Relaxed structures: C14H14N4O6

In C14H14N4O6, every O atom was replaced by S, Se or Te. Each began in the structure of C14H14N4O6, and the atoms and the lattice relaxed within its symmetry.

C14H14N4O6 (P-1), relaxed in r2SCAN+D3(BJ):
{"group": "P-1", "cell": {"a": 3.638, "b": 7.403, "c": 12.354, "alpha": 86.06, "beta": 88.7, "gamma": 82.98}, "sites": [["C", "2i", 0.0035, 0.6338, 0.7753], ["C", "2i", 0.0692, 0.4226, 0.6421], ["C", "2i", 0.0704, 0.7079, 0.2891], ["C", "2i", 0.1299, 0.4919, 0.151], ["C", "2i", 0.1688, 0.6653, 0.1835], ["C", "2i", 0.3023, 0.8037, 0.1018], ["C", "2i", 0.451, 0.9301, 0.5468], ["H", "2i", 0.0393, 0.7707, 0.7943], ["H", "2i", 0.0971, 0.8385, 0.3201], ["H", "2i", 0.1662, 0.3947, 0.561], ["H", "2i", 0.2032, 0.6877, 0.6123], ["H", "2i", 0.207, 0.4545, 0.0698], ["H", "2i", 0.4346, 0.9662, 0.2212], ["H", "2i", 0.4905, 0.952, 0.9128], ["N", "2i", 0.1, 0.5884, 0.6747], ["N", "2i", 0.4138, 0.9513, 0.1404], ["O", "2i", 0.3001, 0.7766, 0.0039], ["O", "2i", 0.3157, 0.7915, 0.5174], ["O", "2i", 0.4914, 0.0397, 0.3577]]}

C14H14N4O6 (P-1), relaxed in HSE06+D3(BJ):
{"group": "P-1", "cell": {"a": 3.762, "b": 7.432, "c": 12.331, "alpha": 85.9, "beta": 88.12, "gamma": 84.02}, "sites": [["C", "2i", 0.0049, 0.6304, 0.7743], ["C", "2i", 0.0679, 0.7092, 0.2893], ["C", "2i", 0.0769, 0.42, 0.6424], ["C", "2i", 0.1343, 0.4939, 0.1523], ["C", "2i", 0.1722, 0.6664, 0.1844], ["C", "2i", 0.3118, 0.8036, 0.1028], ["C", "2i", 0.4557, 0.9301, 0.5476], ["H", "2i", 0.0397, 0.7669, 0.7933], ["H", "2i", 0.0943, 0.8394, 0.32], ["H", "2i", 0.1779, 0.3916, 0.5618], ["H", "2i", 0.2154, 0.4562, 0.0715], ["H", "2i", 0.2167, 0.6831, 0.6131], ["H", "2i", 0.4362, 0.9657, 0.2223], ["H", "2i", 0.4855, 0.9528, 0.912], ["N", "2i", 0.1074, 0.5846, 0.6746], ["N", "2i", 0.4204, 0.9502, 0.1414], ["O", "2i", 0.3159, 0.7758, 0.0054], ["O", "2i", 0.3359, 0.7882, 0.5199], ["O", "2i", 0.494, 0.0353, 0.3579]]}

C14H14N4S6 (P-1), relaxed in rVV10:
{"group": "P-1", "cell": {"a": 4.41, "b": 8.931, "c": 11.625, "alpha": 103.26, "beta": 94.09, "gamma": 99.75}, "sites": [["C", "2i", 0.0084, 0.346, 0.2779], ["C", "2i", 0.0936, 0.5219, 0.6628], ["C", "2i", 0.1279, 0.6254, 0.2085], ["C", "2i", 0.1755, 0.3541, 0.1796], ["C", "2i", 0.2332, 0.4965, 0.1458], ["C", "2i", 0.2847, 0.2144, 0.1105], ["C", "2i", 0.4339, 0.0699, 0.5318], ["H", "2i", 0.0498, 0.7616, 0.6924], ["H", "2i", 0.1197, 0.2883, 0.6567], ["H", "2i", 0.1613, 0.7382, 0.1862], ["H", "2i", 0.2258, 0.5184, 0.5871], ["H", "2i", 0.3598, 0.5074, 0.0705], ["H", "2i", 0.3693, 0.1327, 0.2615], ["H", "2i", 0.4342, 0.0152, 0.1247], ["N", "2i", 0.0317, 0.3873, 0.6982], ["N", "2i", 0.3533, 0.1113, 0.1697], ["S", "2i", 0.2657, 0.062, 0.6577], ["S", "2i", 0.3087, 0.1925, 0.9632], ["S", "2i", 0.4564, 0.2313, 0.4755]]}

C14H14N4S6 (P-1), relaxed in HSE06+D3(BJ):
{"group": "P-1", "cell": {"a": 4.523, "b": 8.76, "c": 11.529, "alpha": 103.19, "beta": 93.15, "gamma": 99.36}, "sites": [["C", "2i", 0.0097, 0.3473, 0.2788], ["C", "2i", 0.0935, 0.5191, 0.6629], ["C", "2i", 0.1308, 0.63, 0.2108], ["C", "2i", 0.1778, 0.3565, 0.1818], ["C", "2i", 0.2384, 0.5005, 0.1486], ["C", "2i", 0.2882, 0.2152, 0.1124], ["C", "2i", 0.4314, 0.0703, 0.5318], ["H", "2i", 0.0486, 0.7618, 0.6917], ["H", "2i", 0.1203, 0.2838, 0.6573], ["H", "2i", 0.1663, 0.7448, 0.1893], ["H", "2i", 0.2278, 0.5159, 0.5881], ["H", "2i", 0.3678, 0.5121, 0.0743], ["H", "2i", 0.3796, 0.1377, 0.2637], ["H", "2i", 0.4466, 0.0188, 0.1274], ["N", "2i", 0.0316, 0.3839, 0.6981], ["N", "2i", 0.3645, 0.1149, 0.1722], ["S", "2i", 0.2623, 0.0583, 0.6559], ["S", "2i", 0.3027, 0.1918, 0.9652], ["S", "2i", 0.4524, 0.233, 0.4762]]}

C14H14N4Se6 (P-1), relaxed in rVV10:
{"group": "P-1", "cell": {"a": 3.159, "b": 9.946, "c": 14.168, "alpha": 97.78, "beta": 96.23, "gamma": 90.8}, "sites": [["C", "2i", 0.007, 0.4625, 0.3344], ["C", "2i", 0.0772, 0.4096, 0.7959], ["C", "2i", 0.0807, 0.6564, 0.7263], ["C", "2i", 0.1654, 0.5257, 0.8595], ["C", "2i", 0.1686, 0.6554, 0.8274], ["C", "2i", 0.2627, 0.7792, 0.892], ["C", "2i", 0.4752, 0.9406, 0.4687], ["H", "2i", 0.0692, 0.3088, 0.8172], ["H", "2i", 0.0708, 0.7497, 0.6938], ["H", "2i", 0.0821, 0.4667, 0.4116], ["H", "2i", 0.0905, 0.6711, 0.347], ["H", "2i", 0.2311, 0.5174, 0.9355], ["H", "2i", 0.2799, 0.9047, 0.7864], ["H", "2i", 0.3707, 0.9863, 0.9036], ["N", "2i", 0.0051, 0.5839, 0.3], ["N", "2i", 0.2802, 0.8988, 0.858], ["Se", "2i", 0.3423, 0.7804, 0.0264], ["Se", "2i", 0.4, 0.9347, 0.3317], ["Se", "2i", 0.4806, 0.7669, 0.5124]]}

C14H14N4Se6 (P-1), relaxed in HSE06+D3(BJ):
{"group": "P-1", "cell": {"a": 3.055, "b": 9.665, "c": 14.165, "alpha": 97.37, "beta": 95.7, "gamma": 90.49}, "sites": [["C", "2i", 0.0064, 0.5357, 0.6655], ["C", "2i", 0.0852, 0.657, 0.7252], ["C", "2i", 0.0867, 0.4046, 0.7939], ["C", "2i", 0.166, 0.6545, 0.8252], ["C", "2i", 0.1662, 0.5221, 0.8572], ["C", "2i", 0.2526, 0.78, 0.8896], ["C", "2i", 0.4776, 0.9398, 0.4686], ["H", "2i", 0.0627, 0.4679, 0.411], ["H", "2i", 0.0652, 0.6763, 0.3471], ["H", "2i", 0.0737, 0.7523, 0.6926], ["H", "2i", 0.082, 0.3012, 0.8148], ["H", "2i", 0.227, 0.5128, 0.9324], ["H", "2i", 0.2664, 0.91, 0.7862], ["H", "2i", 0.3528, 0.9901, 0.9028], ["N", "2i", 0.0109, 0.4123, 0.6995], ["N", "2i", 0.2666, 0.9024, 0.8568], ["Se", "2i", 0.3262, 0.7782, 0.0214], ["Se", "2i", 0.4099, 0.9373, 0.3349], ["Se", "2i", 0.4841, 0.7635, 0.5103]]}
